Crystal record: Ti2NbMo (Pmmm)

Ti2NbMo was derived from Ti2WMo (Pmmm; itself made from Mo by substitution) by replacing W by Nb.

Method
The geometry is from PBE (GPAW, 550 eV cutoff) under symmetry constraints. Values from the machine-learned potential MACE-MPA-0 and PBEsol (VASP) follow a separate relaxation.

Computing times, on virtual CPUs of a shared server
Method | k-points | One run
PBE (GPAW) | 12×8×8 | 99 s on 4 CPUs
PBEsol (VASP) | 12×8×8 | not given
MACE-MPA-0 | n/a | under 1 s on 1 CPU
One run is the wall time to compute the 4-atom cell from scratch, at fixed geometry with those k-points, plus any analysis of its bands, orbitals and charges, which differs between methods.

The density of states is a broadened average over interpolated bands, and can be 20% or more from the value at the Fermi level itself. The Fermi velocity is from interpolated bands, which at times puts it 10 to 20% too low.

Structure
data_Ti2NbMo
_symmetry_space_group_name_H-M 'Pmmm'
_symmetry_Int_Tables_number 47
_cell_length_a 3.225
_cell_length_b 4.497
_cell_length_c 4.612
_cell_angle_alpha 90
_cell_angle_beta 90
_cell_angle_gamma 90
loop_
_atom_site_label
_atom_site_fract_x
_atom_site_fract_y
_atom_site_fract_z
Ti1 0.5 0.5 0
Ti2 0 0.5 0.5
Mo1 0.5 0 0.5
Nb1 0 0 0

Properties
Property | Method and value
Formation energy (eV/atom) | PBE gives −0.022, MACE-MPA-0 gives −0.020, PBEsol gives −0.032
Volume per atom (Å³) | PBE gives 16.72, MACE-MPA-0 gives 16.68, PBEsol gives 16.20
Bulk modulus (GPa) | MACE-MPA-0 gives 142
Density of states at E_F (states/eV per atom) | PBE gives 1.50, PBEsol gives 1.43
Highest phonon at Γ (cm⁻¹) | MACE-MPA-0 gives 233
Mean Fermi velocity (10⁵ m/s) | PBE gives 3.7, PBEsol gives 3.9

It has no band gap in PBE.

Stability
At 0 K, local-orbital revPBE in the program SIESTA finds no imaginary vibration at the zone centre, though MACE-MPA-0 finds it unstable, with imaginary vibration in a supercell of 64 atoms (down to 37i cm⁻¹).